Crystal record: In3Ga3Al2Sb8 (Cm)

In3Ga3Al2Sb8 was derived from Ga3AlSb4 (Pmm2; itself made from GaSb by substitution) by rearranging the Al and Ga atoms into a pattern of space group Amm2, then replacing 50% of the Ga by In in an ordered pattern.

Method
VASP relaxed the cell in LDA, with PBE PAW potentials (Al, Ga_d, In_d, Sb), a 450 eV cutoff, Gaussian smearing of 0.02 eV. A copy was also relaxed with the machine-learned potential PET-MAD-S 1.6.

Computing times, on virtual CPUs of a shared server
Method | k-points | One run
LDA (VASP) | 4×4×4 | 2.6 min on 6 CPUs
PET-MAD-S 1.6 | n/a | under 1 s on 1 CPU
One run is the wall time to compute the 16-atom cell from scratch, at fixed geometry with those k-points, plus any analysis of its bands, orbitals and charges, which differs between methods.

Structure
data_In3Ga3Al2Sb8
_symmetry_space_group_name_H-M 'Cm'
_symmetry_Int_Tables_number 8
_cell_length_a 15.258
_cell_length_b 8.806
_cell_length_c 8.804
_cell_angle_alpha 90
_cell_angle_beta 125.21
_cell_angle_gamma 90
loop_
_atom_site_label
_atom_site_fract_x
_atom_site_fract_y
_atom_site_fract_z
Al1 0.2496 0.2508 0.4989
Ga1 0.2498 0.2504 0.0004
In1 0.9994 0 0.4998
In2 0.4997 0 0.4998
Ga2 0.9997 0 0.9998
In3 0.4999 0 0.9993
Sb1 0.1332 0.25 0.6346
Sb2 0.128 0.2418 0.1265
Sb3 0.3661 0 0.1158
Sb4 0.8708 0 0.113
Sb5 0.8718 0 0.6305
Sb6 0.3663 0 0.6161

Al has 4 Sb at 2.64 to 2.68 Å; In has 4 Sb at 2.76 to 2.78 Å; Ga has 4 Sb at 2.63 to 2.67 Å.

Stability
At 0 K, PET-MAD-S 1.6 finds no imaginary vibration at the zone centre. Its LDA energy of mixing from Ga3AlSb4 and In3AlSb4 in the Amm2 structure is +9 meV/atom.

Properties
Property | LDA | PET-MAD-S 1.6
Formation energy (eV/atom) | −0.097 | −0.226
Volume per atom (Å³) | 30.20 | 31.30
Bulk modulus (GPa) | n/a | 46

It has no band gap in LDA.